Monoclinic Cr2MoS6 from first principles

The starting structure is that of CrS2 (R-3m), with 1/3 of the Cr replaced by Mo in one ordered arrangement.

How was it computed?
PBE+D3(BJ): plane-wave DFT, gave the structure
r2SCAN: meta-GGA DFT, at the PBE+D3(BJ) geometry

Computing times, on virtual CPUs of a shared Intel Xeon (Granite Rapids) server
Method | k-points | One run
PBE+D3(BJ) | 10×6×10 | 70 s on 12 CPUs
r2SCAN | 10×6×10 | 88 s on 8 CPUs
One run is the wall time to compute the 9-atom cell from scratch, at fixed geometry with those k-points, plus any analysis of its bands, orbitals and charges, which differs between methods.

The density of states is a broadened average over interpolated bands, and can be 20% or more from the value at the Fermi level itself. The formation energy's elemental references include the S8 molecule. Bulk Cr2MoS6 was computed with parallel spins. At its relaxed geometry under PBE+D3(BJ), the lower of two antiparallel starts ends about 30 meV per magnetic atom higher, and no other order was tried.

Where are the atoms?
{"space_group": "C2/m (No. 12)", "abc_angstrom": [12.527, 3.2, 7.612], "angles": [90, 107.75, 90], "sites": [["S", "4i", 0.3455, 0, 0.4788], ["S", "4i", 0.7017, 0, 0.1275], ["S", "4i", 0.0347, 0, 0.7822], ["Cr", "4i", 0.1502, 0, 0.2972], ["Mo", "2b", 0, 0.5, 0]]}

What does the calculation predict?
Property | PBE+D3(BJ) | r2SCAN
Formation energy (eV/atom) | −0.732 | n/a
Spin moment per atom (μB) | 0.26 | 0.35
Volume per atom (Å³) | 16.15 | n/a
Density of states at E_F (states/eV per atom) | 0.50 | 0.47

It has no band gap in PBE+D3(BJ), and the states at the Fermi level are mainly Cr d and S p. The hybrid HSE06 in a DFT program has no result, as its electronic state failed the program's own checks.